Computed properties of W2Ru6SiGe3 (I4mm)

W2Ru6SiGe3 was built from WRu3Si2 (P4/mmm) by replacing 75% of the Si by Ge in an ordered pattern.

We optimised the atoms and lattice with plane-wave r2SCAN in VASP, keeping the symmetry. For comparison we relaxed it with PBEsol (Quantum ESPRESSO) and the machine-learned potential PET-OMat-S.

Computing times, on virtual CPUs of a shared Intel Xeon server
Method | k-points | One run
r2SCAN (VASP) | 8×8×8 | not given
PBEsol (Quantum ESPRESSO) | 8×8×8 | 3.8 min on 16 CPUs
PET-OMat-S | n/a | under 1 s on 1 CPU
One run is the wall time to compute the 12-atom cell from scratch, at fixed geometry with those k-points, plus any analysis of its bands, orbitals and charges, which differs between methods.

The density of states is a broadened average over interpolated bands, and can be 20% or more from the value at the Fermi level itself.

data_W2Ru6SiGe3
_symmetry_space_group_name_H-M 'I4mm'
_symmetry_Int_Tables_number 107
_cell_length_a 4.126
_cell_length_b 4.126
_cell_length_c 19.38
_cell_angle_alpha 90
_cell_angle_beta 90
_cell_angle_gamma 90
loop_
_atom_site_label
_atom_site_fract_x
_atom_site_fract_y
_atom_site_fract_z
Ge1 0 0 0.1704
Ge2 0 0 0.6706
Ge3 0 0 0.3297
Si1 0 0 0.8304
Ru1 0 0.5 0.2522
Ru2 0 0.5 0.0939
Ru3 0 0.5 0.4042
W1 0 0 0.999
W2 0 0 0.4993

Method | Formation energy (eV/atom) | Volume per atom (Å³) | Bulk modulus (GPa) | Density of states within 0.4 eV of E_F (states/eV per atom)
r2SCAN | −0.204 | 13.74 | n/a | 0.44
PBEsol | −0.257 | 13.56 | n/a | 0.49
PET-OMat-S | −0.194 | 14.03 | 244 | n/a

It has no band gap in r2SCAN, and the states at the Fermi level are mainly Ru d and W d.

At 0 K, PET-OMat-S finds no imaginary vibration in a supercell of 48 atoms. Its r2SCAN energy of mixing from WRu3Si2 and WRu3Ge2 in the P4/mmm structure is +9 meV/atom.